Crystal record: Ag4AlGa3Te8 (P1)

This crystal was built from AgGaTe2 (P21/c) by replacing 25% of the Ga by Al in an ordered pattern.

How was it computed?
The geometry is from HSE06 (VASP, 450 eV cutoff). Values from r2SCAN (VASP) and the machine-learned potential PET-OMat-S follow a separate relaxation.

Computing times, on virtual CPUs of a shared Intel Xeon server
Method | k-points | One run
HSE06 (VASP) | 2×2×2 | 9 min on 16 CPUs
r2SCAN (VASP) | 3×3×4 | 4.3 min on 8 CPUs
r2SCAN-L (VASP) | 3×3×4 | 29 min on 4 CPUs
PET-OMat-S | n/a | under 1 s on 1 CPU
One run is the wall time to compute the 16-atom cell from scratch, at fixed geometry with those k-points, plus any analysis of its bands, orbitals and charges, which differs between methods. Semilocal runs correct the energies, forces and stresses of HSE06 (VASP) for a coarse k-mesh, and a single run's time leaves them out.

Spin-orbit coupling is left out of the properties listed below, though the crystal holds Te. The HSE06 k-mesh is coarse, which can put its gap about 0.05 eV off.

Where are the atoms?
The crystal is triclinic (P1). Its primitive cell in extended XYZ format, in Å:
16
Lattice="8.3938 0.0106 -0.0136 0.0103 8.421 0.007 -3.1063 0.002 6.9014" pbc="T T T"
Al 2.809 1.126 0.002
Ga 2.486 7.308 6.881
Ga 4.04 5.349 3.424
Ga 1.267 3.08 3.466
Ag -1.658 5.197 6.322
Ag 6.936 3.236 0.578
Ag 5.406 0.992 4.037
Ag -0.097 7.442 2.866
Te 0.657 1.369 1.539
Te 4.648 7.063 5.349
Te 6.204 5.591 1.899
Te -0.896 2.848 4.999
Te 1.704 5.36 2.211
Te 3.599 3.071 4.685
Te 5.125 1.158 1.237
Te 0.153 7.276 5.664

What is known of its stability?
At 0 K, PET-OMat-S finds no imaginary vibration at the zone centre.

What does the calculation predict?
Band gap (eV): HSE06 gives 1.39, r2SCAN gives 0.92
Formation energy (eV/atom): HSE06 gives −0.374, r2SCAN gives −0.314, PET-OMat-S gives −0.263
Volume per atom (Å³): HSE06 gives 30.47, r2SCAN gives 30.04, PET-OMat-S gives 31.09
Bulk modulus (GPa): PET-OMat-S gives 32

In HSE06 the conduction edge is mainly Te s and Ga s. PBEsol in the program VASP disagrees on the band gap, giving 0.44 eV.